Computed properties of Ti3NbMn4 (C2/m)

This crystal was modelled from Ti3TaMn4 (Pmmm) by rearranging the Ti and Ta atoms into a pattern of space group Fmmm, then replacing Ta by Nb, then rearranging the Ti and Nb atoms into a pattern of space group C2/m.

Method
We optimised the atoms and lattice with plane-wave r2SCAN in our DFT code, keeping the symmetry. We then ran the hybrid HSE06 (our DFT code) on the result.

Computing times, on virtual CPUs of a shared AMD EPYC server
Method | k-points | One run
r2SCAN (our DFT code) | 6×6×6 | 88 s on 2 CPUs
r2SCAN (VASP) | 6×6×6 | not given
r2SCAN+rVV10 (our DFT code) | 6×6×6 | 72 s on 2 CPUs
mBEEF (VASP) | 6×6×6 | not given
HSE06 (our DFT code) | 6×6×6 | 1.9 min on 12 CPUs
One run is the wall time to compute the 16-atom cell from scratch, at fixed geometry with those k-points, plus any analysis of its bands, orbitals and charges, which differs between methods.

The properties listed below are for a state with no moment on Mn. The formation energy's elemental references include antiferromagnetic fcc Mn. HSE06 tends to make a metal's bands too wide and its moments too large, so a GGA is often nearer to measurement. The density of states is a broadened average over interpolated bands, and can be 20% or more from the value at the Fermi level itself. The k-mesh alone can make changes of about 3% in the density of states, so its trend here is hardly resolved.

Properties
Method | Formation energy (eV/atom) | Volume per atom (Å³) | Density of states within 0.4 eV of E_F (states/eV per atom)
r2SCAN | −0.061 | 13.30 | 1.07
HSE06 | n/a | n/a | 0.90

It has no band gap in r2SCAN, and the states at the Fermi level are mainly Mn d. It has none in HSE06 either. PBEsol in our DFT code disagrees on the formation energy, giving −0.268 eV/atom. The machine-learned potential PET-OMat-S disagrees on the formation energy, giving −0.263 eV/atom.

Stability
At 0 K, the machine-learned potential PET-OMat-S finds no imaginary vibration in a supercell of 64 atoms.

Structure
The crystal is monoclinic (C2/m). Its primitive cell in extended XYZ format, in Å:
16
Lattice="-2.9861 4.2259 -0.0047 -2.9861 -4.2259 0.0047 2.9861 0.0111 8.4287" pbc="T T T"
Ti -2.986 4.209 0.012
Ti -2.986 0.018 0.031
Ti -2.986 -2.128 2.079
Ti -2.986 2.132 2.088
Ti 0 2.104 6.343
Ti 0 0.023 4.19
Nb 0 -2.086 6.348
Nb -2.986 -0.013 4.19
Mn -1.494 -2.112 0.007
Mn -4.478 -2.112 0.007
Mn -1.49 -2.11 4.213
Mn -1.496 2.116 4.209
Mn -4.478 0.002 2.103
Mn -1.494 0.002 2.103
Mn 1.496 0.011 6.325
Mn -1.496 0.011 6.325